Relaxed structures: MnO

Films of MnO with (110) faces were cut to different thicknesses. Each has the bulk's composition, and bare surfaces. The in-plane lattice was held at the bulk's, and all atoms relaxed.

The (110) surface of MnO (Fm-3m), 4.7 Å film, spin-polarized, not the ground state, relaxed in PBE (VASP):
6
Lattice="3.1443 0 0 0 4.4467 0 0 0 16.1443" pbc="T T F"
Mn 1.572 2.223 6.558
O 1.572 0 6.735
Mn 0 0 8.072
O 0 2.223 8.072
O 1.572 0 9.41
Mn 1.572 2.223 9.587

The (110) surface of MnO (Fm-3m), 6.3 Å film, spin-polarized, not the ground state, relaxed in PBE (VASP):
8
Lattice="3.1443 0 0 0 4.4467 0 0 0 17.7164" pbc="T T F"
Mn 1.572 2.223 6.591
O 1.572 0 6.659
Mn 0 0 7.959
O 0 2.223 8.016
O 1.572 0 9.7
Mn 1.572 2.223 9.758
Mn 0 0 11.125
O 0 2.223 11.057

The (110) surface of MnO (Fm-3m), 7.9 Å film, spin-polarized, not the ground state, relaxed in PBE (VASP):
10
Lattice="3.1443 0 0 0 4.4467 0 0 0 19.2885" pbc="T T F"
Mn 1.572 2.223 6.585
O 1.572 0 6.717
Mn 0 0 8.037
O 0 2.223 8.05
O 1.572 0 9.644
Mn 1.572 2.223 9.644
O 0 2.223 11.239
Mn 0 0 11.252
O 1.572 0 12.572
Mn 1.572 2.223 12.704

The (110) surface of MnO (Fm-3m), 9.4 Å film, spin-polarized, not the ground state, relaxed in PBE (VASP):
12
Lattice="3.1443 0 0 0 4.4467 0 0 0 20.8607" pbc="T T F"
Mn 1.572 2.223 6.601
O 1.572 0 6.709
Mn 0 0 8.014
O 0 2.223 8.067
O 1.572 0 9.635
Mn 1.572 2.223 9.686
Mn 0 0 11.175
O 0 2.223 11.226
O 1.572 0 12.793
Mn 1.572 2.223 12.846
O 0 2.223 14.152
Mn 0 0 14.259
